Relaxed structures: Ru2PtAl3

Hydrostatic pressure was applied to Ru2PtAl3. The atoms and the lattice relaxed at each pressure.

Ru2PtAl3 (P4/mmm), at 5 GPa, relaxed in r2SCAN (VASP):
{"group": "P4/mmm", "cell": {"a": 2.997, "c": 8.85}, "sites": [["Al", "1d", 0.5, 0.5, 0.5], ["Al", "2h", 0.5, 0.5, 0.1803], ["Pt", "1a", 0, 0, 0], ["Ru", "2g", 0, 0, 0.3331]]}

Ru2PtAl3 (P4/mmm), at 5 GPa, relaxed in PBEsol (Quantum ESPRESSO):
{"group": "P4/mmm", "cell": {"a": 2.99, "c": 8.83}, "sites": [["Al", "1d", 0.5, 0.5, 0.5], ["Al", "2h", 0.5, 0.5, 0.1794], ["Pt", "1a", 0, 0, 0], ["Ru", "2g", 0, 0, 0.3332]]}

Ru2PtAl3 (P4/mmm), at 10 GPa, relaxed in r2SCAN (VASP):
{"group": "P4/mmm", "cell": {"a": 2.976, "c": 8.794}, "sites": [["Al", "1d", 0.5, 0.5, 0.5], ["Al", "2h", 0.5, 0.5, 0.1801], ["Pt", "1a", 0, 0, 0], ["Ru", "2g", 0, 0, 0.3332]]}

Ru2PtAl3 (P4/mmm), at 10 GPa, relaxed in PBEsol (Quantum ESPRESSO):
{"group": "P4/mmm", "cell": {"a": 2.969, "c": 8.774}, "sites": [["Al", "1d", 0.5, 0.5, 0.5], ["Al", "2h", 0.5, 0.5, 0.1793], ["Pt", "1a", 0, 0, 0], ["Ru", "2g", 0, 0, 0.3333]]}

Ru2PtAl3 (P4/mmm), at 20 GPa, relaxed in r2SCAN (VASP):
{"group": "P4/mmm", "cell": {"a": 2.941, "c": 8.696}, "sites": [["Al", "1d", 0.5, 0.5, 0.5], ["Al", "2h", 0.5, 0.5, 0.1798], ["Pt", "1a", 0, 0, 0], ["Ru", "2g", 0, 0, 0.3334]]}

Ru2PtAl3 (P4/mmm), at 20 GPa, relaxed in PBEsol (Quantum ESPRESSO):
{"group": "P4/mmm", "cell": {"a": 2.933, "c": 8.675}, "sites": [["Al", "1d", 0.5, 0.5, 0.5], ["Al", "2h", 0.5, 0.5, 0.179], ["Pt", "1a", 0, 0, 0], ["Ru", "2g", 0, 0, 0.3334]]}
